Relaxed structures: FePd7

One point defect at a time was put into FePd7: Fe vacancy; Pd-on-Fe antisite; N interstitial. The perfect cell has 32 atoms. Its lattice was held, and the atoms relaxed.

FePd7 (Fm-3m), spin-polarized, relaxed in r2SCAN:
{"group": "Fm-3m", "cell": {"a": 7.775}, "sites": [["Fe", "4a", 0, 0, 0], ["Pd", "4b", 0, 0, 0.5], ["Pd", "24d", 0, 0.25, 0.25]]}

A neutral Fe vacancy in FePd7 (Fm-3m), 32-atom cell, spin-polarized, relaxed in r2SCAN:
{"group": "Pm-3m", "cell": {"a": 7.775}, "sites": [["Fe", "3c", 0, 0.5, 0.5], ["Pd", "1b", 0.5, 0.5, 0.5], ["Pd", "3d", 0, 0, 0.5], ["Pd", "12i", 0, 0.2519, 0.2519], ["Pd", "12j", 0.2503, 0.2503, 0.5]]}

A neutral Fe vacancy in FePd7 (Fm-3m), 32-atom cell, spin-polarized, relaxed in PBEsol:
{"group": "Pm-3m", "cell": {"a": 7.708}, "sites": [["Fe", "3c", 0, 0.5, 0.5], ["Pd", "1b", 0.5, 0.5, 0.5], ["Pd", "3d", 0, 0, 0.5], ["Pd", "12i", 0, 0.2511, 0.2511], ["Pd", "12j", 0.2501, 0.2501, 0.5]]}

A neutral Pd-on-Fe antisite in FePd7 (Fm-3m), 32-atom cell, spin-polarized, relaxed in r2SCAN:
{"group": "Pm-3m", "cell": {"a": 7.775}, "sites": [["Fe", "3c", 0, 0.5, 0.5], ["Pd", "1a", 0, 0, 0], ["Pd", "1b", 0.5, 0.5, 0.5], ["Pd", "3d", 0, 0, 0.5], ["Pd", "12i", 0, 0.2543, 0.2543], ["Pd", "12j", 0.251, 0.251, 0.5]]}

A neutral Pd-on-Fe antisite in FePd7 (Fm-3m), 32-atom cell, spin-polarized, relaxed in PBEsol:
{"group": "Pm-3m", "cell": {"a": 7.708}, "sites": [["Fe", "3c", 0, 0.5, 0.5], ["Pd", "1a", 0, 0, 0], ["Pd", "1b", 0.5, 0.5, 0.5], ["Pd", "3d", 0, 0, 0.5], ["Pd", "12i", 0, 0.2536, 0.2536], ["Pd", "12j", 0.2508, 0.2508, 0.5]]}

A neutral N interstitial in FePd7 (Fm-3m), 32-atom cell, spin-polarized, relaxed in r2SCAN:
{"group": "P4mm", "cell": {"a": 7.775, "c": 7.775}, "sites": [["Fe", "1a", 0, 0, 0.9992], ["Fe", "1b", 0.5, 0.5, 0.0138], ["Fe", "2c", 0, 0.5, 0.4964], ["N", "1b", 0.5, 0.5, 0.7614], ["Pd", "1a", 0, 0, 0.4975], ["Pd", "1b", 0.5, 0.5, 0.4971], ["Pd", "2c", 0, 0.5, 0.0029], ["Pd", "4d", 0.2459, 0.2459, 0.0017], ["Pd", "4d", 0.2472, 0.2472, 0.4965], ["Pd", "4e", 0, 0.247, 0.7489], ["Pd", "4e", 0, 0.2505, 0.25], ["Pd", "4f", 0.2377, 0.5, 0.7502], ["Pd", "4f", 0.2497, 0.5, 0.2483]]}

A neutral N interstitial in FePd7 (Fm-3m), 32-atom cell, spin-polarized, relaxed in PBEsol:
{"group": "P4mm", "cell": {"a": 7.708, "c": 7.708}, "sites": [["Fe", "1a", 0, 0, 0.9993], ["Fe", "1b", 0.5, 0.5, 0.0086], ["Fe", "2c", 0, 0.5, 0.4966], ["N", "1b", 0.5, 0.5, 0.7695], ["Pd", "1a", 0, 0, 0.4976], ["Pd", "1b", 0.5, 0.5, 0.4974], ["Pd", "2c", 0, 0.5, 0.0027], ["Pd", "4d", 0.246, 0.246, 0.0017], ["Pd", "4d", 0.2476, 0.2476, 0.4964], ["Pd", "4e", 0, 0.2471, 0.7487], ["Pd", "4e", 0, 0.2505, 0.2501], ["Pd", "4f", 0.2385, 0.5, 0.7499], ["Pd", "4f", 0.2502, 0.5, 0.2479]]}
